Relaxed structures: InGaAlAs3

The Al and In atoms of InGaAlAs3 were arranged in different patterns on the sites that they share. All patterns used one cell of 24 atoms with 8 of these sites, and the atoms and the lattice relaxed.

InGaAlAs3 (Pmn21), relaxed in PBEsol (GPAW):
{"group": "Pmn2_1", "cell": {"a": 4.111, "b": 12.347, "c": 5.81}, "sites": [["Al", "2a", 0, 0.4211, 0.9959], ["As", "2a", 0, 0.2629, 0.2544], ["As", "2a", 0, 0.5806, 0.2542], ["As", "2a", 0, 0.9073, 0.2205], ["Ga", "2a", 0, 0.7396, 0.9938], ["In", "2a", 0, 0.09, 0.992]]}
